BaSrZn2Si2 (P4mm)

This crystal was derived from BaSrMg2Si2 (P4mm) by replacing Mg by Zn.

Method
The geometry is from r2SCAN (VASP, 520 eV cutoff) under symmetry constraints. Single-point runs followed with the hybrid HSE06 (VASP). Values from PBEsol (VASP) and the machine-learned potential PET-OMAD-S follow a separate relaxation.

Computing times, on virtual CPUs of a shared Intel Xeon server
Method | k-points | One run
r2SCAN (VASP) | 9×9×5 | 5 min on 2 CPUs
PBEsol (VASP) | 9×9×5 | 1.7 min on 1 CPU
MN15-L (VASP) | 9×9×5 | 23 min on 4 CPUs
r2SCAN+rVV10 (VASP) | 9×9×5 | 12 min on 1 CPU
HSE06 (VASP) | 8×8×6 | 13 min on 16 CPUs
PET-OMAD-S | n/a | under 1 s on 1 CPU
One run is the wall time to compute the 6-atom cell from scratch, at fixed geometry with those k-points, plus any analysis of its bands, orbitals and charges, which differs between methods. HSE06 (VASP) takes its exact exchange from every second k-point along each axis.

Optical values are for the mean permittivity over polarisations, from direct transitions, broadened by 0.1 eV or more, and lack excitons, local fields and phonons. They have a k-mesh of their own (14×14×8), which can leave them a few per cent off. Free electrons have Gaussian fillings of 0.2 eV here, and an assumed damping of 0.1 eV. In tests on known metals, the reflectance of orange or red light was typically 5 points off, but up to 30 in coloured ones such as copper and gold. In tests on known crystals, the index and extinction at 193 nm were typically 0.1 off, and at times 0.6. HSE06 tends to make a metal's bands too wide and its moments too large, so a GGA is often nearer to measurement. The density of states is a broadened average over interpolated bands, and can be 20% or more from the value at the Fermi level itself.

Structure
{"space_group": "P4mm (No. 99)", "abc_angstrom": [4.421, 4.421, 7.513], "angles": [90, 90, 90], "sites": [["Zn", "2c", 0, 0.5, 0.655], ["Si", "1a", 0, 0, 0.4615], ["Si", "1b", 0.5, 0.5, 0.8416], ["Sr", "1b", 0.5, 0.5, 0.35], ["Ba", "1a", 0, 0, 0.9829]]}

Stability
At 0 K, PET-OMAD-S finds no imaginary vibration in a supercell of 24 atoms.

Properties
Property | Method and value
Formation energy (eV/atom) | r2SCAN gives −0.410, PBEsol gives −0.392, PET-OMAD-S gives −0.374
Volume per atom (Å³) | r2SCAN gives 24.48, PBEsol gives 23.55, PET-OMAD-S gives 23.45
Reflectance at 589 nm (%) | r2SCAN gives 51.2, PBEsol gives 56.5
Refractive index at 589 nm | r2SCAN gives 4.93, PBEsol gives 4.43
Extinction coefficient at 193 nm | r2SCAN gives 1.85, PBEsol gives 1.87
Bulk modulus (GPa) | PET-OMAD-S gives 41
Density of states within 0.4 eV of E_F (states/eV per atom) | r2SCAN gives 0.15, HSE06 gives 0.09, PBEsol gives 0.19

It has no band gap in r2SCAN. It has none in HSE06 either.